Cubic Ba2MoWO6 from first principles

This crystal was modelled from BaMoO3 (Pm-3m) by replacing 50% of the Mo by W in an ordered pattern.

We optimised the atoms and lattice with plane-wave r2SCAN in VASP, keeping the symmetry. We then ran the hybrid HSE06 (VASP) on the result. For comparison we relaxed it with PBEsol (Quantum ESPRESSO) and the machine-learned potential PET-OMat-S.

Computing times, on virtual CPUs of a shared Intel Xeon server
Method | k-points | One run
r2SCAN (VASP) | 8×8×8 | not given
r2SCAN (GPAW) | 8×8×8 | 4.8 min on 8 CPUs
PBEsol (Quantum ESPRESSO) | 8×8×8 | not given
r2SCAN+SOC (VASP) | 8×8×8 | not given
r2SCAN-L (VASP) | 8×8×8 | not given
LAK (VASP) | 8×8×8 | not given
HSE06 (VASP) | 8×8×8 | not given
PET-OMat-S | n/a | under 1 s on 1 CPU
PBEsol+DMFT (w2dynamics) | 12×12×12 | not given
One run is the wall time to compute the 10-atom cell from scratch, at fixed geometry with those k-points, plus any analysis of its bands, orbitals and charges, which differs between methods. HSE06 (VASP) takes its exact exchange from every second k-point along each axis. DMFT's k-points and times are for primitive cells, which can have fewer atoms, and one run covers its bands and all the iterations of its loop.

r2SCAN tends to overstate a metal's moments. HSE06 tends to make a metal's bands too wide and its moments too large, so a GGA is often nearer to measurement. The density of states is a broadened average over interpolated bands, and can be 20% or more from the value at the Fermi level itself. The spins were started parallel, and another order may lie lower.

The crystal is cubic (Fm-3m). Its primitive cell in extended XYZ format, in Å:
10
Lattice="4.0764 0 4.0764 0 4.0764 4.0764 0 -4.0764 4.0764" pbc="T T T"
O 0.065 -2.038 6.115
O 4.011 -2.038 6.115
O 2.038 -4.011 6.115
O 2.038 -0.065 6.115
O 2.038 -2.038 4.142
O 2.038 -2.038 8.087
W 2.038 -2.038 6.115
Mo 2.038 2.038 6.115
Ba 0 0 0
Ba 0 0 4.076

Property | Method and value
Formation energy (eV/atom) | r2SCAN gives −2.690
Spin moment per atom (μB) | r2SCAN gives 0.20, HSE06 gives 0.20, PBEsol gives 0.05
Volume per atom (Å³) | r2SCAN gives 13.55, PET-OMat-S gives 14.55
Bulk modulus (GPa) | PET-OMat-S gives 144
Density of states within 0.4 eV of E_F (states/eV per atom) | r2SCAN gives 0.19, HSE06 gives 0.14, PBEsol gives 0.35

It has no band gap in r2SCAN, and the states at the Fermi level are mainly W d and Mo d. It has none in HSE06 either. Dynamical mean-field theory (PBEsol+DMFT in w2dynamics; U = 3.7 eV and J = 0.53 eV on Mo d; a static U of 8 eV on O p) describes the paramagnet at 600 K. Such results depend on U and J, and some true Mott insulators stay metals. The paramagnet is a metal whose quasiparticles are damped, so its mass enhancement is rough. It has a mass enhancement of 3.5 and unscreened d moments of up to 1.7 μB.

At 0 K, PET-OMat-S finds no imaginary vibration in a supercell of 80 atoms.